Relaxed structures: Al5P3As2

In Al5P3As2, one Al atom in 25 (next to 4 As) was replaced by Si or Zn. All runs used one cell of 50 atoms, in which the atoms and the lattice relaxed.

Al5P3As2 (I-4m2), relaxed in r2SCAN+D3(BJ):
{"group": "I-4m2", "cell": {"a": 3.913, "c": 27.66}, "sites": [["Al", "2a", 0, 0, 0], ["Al", "4e", 0, 0, 0.2014], ["Al", "4e", 0, 0, 0.3959], ["As", "4f", 0, 0.5, 0.5521], ["P", "2d", 0, 0.5, 0.75], ["P", "4f", 0, 0.5, 0.1528]]}

Si substituting for Al (next to 4 As) in Al5P3As2 (I-4m2), 1 in 25, relaxed in r2SCAN:
{"group": "I-4", "cell": {"a": 8.765, "c": 27.743}, "sites": [["Al", "4e", 0, 0, 0.2017], ["Al", "4e", 0, 0, 0.3954], ["Al", "8g", 0.0973, 0.3002, 0.1045], ["Al", "8g", 0.099, 0.2999, 0.2987], ["Al", "8g", 0.0998, 0.3004, 0.7011], ["Al", "8g", 0.1014, 0.2988, 0.4988], ["Al", "8g", 0.1022, 0.2992, 0.8958], ["As", "4f", 0, 0.5, 0.0522], ["As", "8g", 0.0964, 0.799, 0.5521], ["As", "8g", 0.0978, 0.8049, 0.9495], ["P", "2c", 0, 0.5, 0.25], ["P", "4f", 0, 0.5, 0.6518], ["P", "8g", 0.1, 0.7997, 0.7499], ["P", "8g", 0.1004, 0.8002, 0.153], ["P", "8g", 0.1014, 0.7995, 0.3477], ["Si", "2a", 0, 0, 0]]}

Si substituting for Al (next to 4 As) in Al5P3As2 (I-4m2), 1 in 25, relaxed in PBEsol:
{"group": "I-4", "cell": {"a": 8.754, "c": 27.709}, "sites": [["Al", "4e", 0, 0, 0.2018], ["Al", "4e", 0, 0, 0.3951], ["Al", "8g", 0.0973, 0.3, 0.1047], ["Al", "8g", 0.0989, 0.2999, 0.2987], ["Al", "8g", 0.0997, 0.3005, 0.7012], ["Al", "8g", 0.1017, 0.2986, 0.4987], ["Al", "8g", 0.1021, 0.299, 0.8956], ["As", "4f", 0, 0.5, 0.0523], ["As", "8g", 0.0959, 0.7989, 0.5523], ["As", "8g", 0.0979, 0.8048, 0.9494], ["P", "2c", 0, 0.5, 0.25], ["P", "4f", 0, 0.5, 0.6519], ["P", "8g", 0.1001, 0.7997, 0.7499], ["P", "8g", 0.1004, 0.8003, 0.1532], ["P", "8g", 0.1016, 0.7994, 0.3475], ["Si", "2a", 0, 0, 0]]}

Si substituting for Al (next to 4 As) in Al5P3As2 (I-4m2), 1 in 25, relaxed in r2SCAN+D3(BJ):
{"group": "I-4", "cell": {"a": 8.727, "c": 27.625}, "sites": [["Al", "4e", 0, 0, 0.2017], ["Al", "4e", 0, 0, 0.3954], ["Al", "8g", 0.0973, 0.3001, 0.1045], ["Al", "8g", 0.099, 0.2999, 0.2987], ["Al", "8g", 0.0997, 0.3004, 0.7012], ["Al", "8g", 0.1015, 0.2987, 0.4988], ["Al", "8g", 0.1021, 0.2992, 0.8958], ["As", "4f", 0, 0.5, 0.0522], ["As", "8g", 0.0963, 0.7989, 0.5521], ["As", "8g", 0.0978, 0.8048, 0.9495], ["P", "2c", 0, 0.5, 0.25], ["P", "4f", 0, 0.5, 0.6518], ["P", "8g", 0.1, 0.7997, 0.7499], ["P", "8g", 0.1004, 0.8002, 0.153], ["P", "8g", 0.1015, 0.7995, 0.3477], ["Si", "2a", 0, 0, 0]]}

Zn substituting for Al (next to 4 As) in Al5P3As2 (I-4m2), 1 in 25, relaxed in r2SCAN:
{"group": "I-4", "cell": {"a": 8.767, "c": 27.894}, "sites": [["Al", "4e", 0, 0, 0.2013], ["Al", "4e", 0, 0, 0.3959], ["Al", "8g", 0.0982, 0.2999, 0.8957], ["Al", "8g", 0.0999, 0.2997, 0.7015], ["Al", "8g", 0.1004, 0.3, 0.2985], ["Al", "8g", 0.1012, 0.2991, 0.1042], ["Al", "8g", 0.102, 0.3013, 0.5005], ["As", "4f", 0, 0.5, 0.0521], ["As", "8g", 0.0995, 0.8013, 0.9476], ["As", "8g", 0.1005, 0.7995, 0.552], ["P", "2c", 0, 0.5, 0.25], ["P", "4f", 0, 0.5, 0.6533], ["P", "8g", 0.0993, 0.8003, 0.347], ["P", "8g", 0.1, 0.7998, 0.1528], ["P", "8g", 0.1, 0.8002, 0.7501], ["Zn", "2a", 0, 0, 0]]}

Zn substituting for Al (next to 4 As) in Al5P3As2 (I-4m2), 1 in 25, relaxed in PBEsol:
{"group": "I-4", "cell": {"a": 8.756, "c": 27.847}, "sites": [["Al", "4e", 0, 0, 0.2013], ["Al", "4e", 0, 0, 0.3957], ["Al", "8g", 0.098, 0.2998, 0.8956], ["Al", "8g", 0.0999, 0.2997, 0.7016], ["Al", "8g", 0.1005, 0.3, 0.2984], ["Al", "8g", 0.1014, 0.299, 0.1043], ["Al", "8g", 0.102, 0.3014, 0.5006], ["As", "4f", 0, 0.5, 0.0521], ["As", "8g", 0.0989, 0.8023, 0.9478], ["As", "8g", 0.1007, 0.7995, 0.5521], ["P", "2c", 0, 0.5, 0.25], ["P", "4f", 0, 0.5, 0.6533], ["P", "8g", 0.0993, 0.8003, 0.3469], ["P", "8g", 0.1, 0.7998, 0.1528], ["P", "8g", 0.1001, 0.8002, 0.7501], ["Zn", "2a", 0, 0, 0]]}

Zn substituting for Al (next to 4 As) in Al5P3As2 (I-4m2), 1 in 25, relaxed in r2SCAN+D3(BJ):
{"group": "I-4", "cell": {"a": 8.727, "c": 27.785}, "sites": [["Al", "4e", 0, 0, 0.2013], ["Al", "4e", 0, 0, 0.3959], ["Al", "8g", 0.0983, 0.2999, 0.8957], ["Al", "8g", 0.1, 0.2997, 0.7016], ["Al", "8g", 0.1004, 0.3, 0.2985], ["Al", "8g", 0.1012, 0.2992, 0.1042], ["Al", "8g", 0.1021, 0.3013, 0.5005], ["As", "4f", 0, 0.5, 0.0521], ["As", "8g", 0.0994, 0.8014, 0.9476], ["As", "8g", 0.1005, 0.7995, 0.552], ["P", "2c", 0, 0.5, 0.25], ["P", "4f", 0, 0.5, 0.6533], ["P", "8g", 0.0993, 0.8003, 0.347], ["P", "8g", 0.1, 0.7998, 0.1528], ["P", "8g", 0.1, 0.8002, 0.7501], ["Zn", "2a", 0, 0, 0]]}
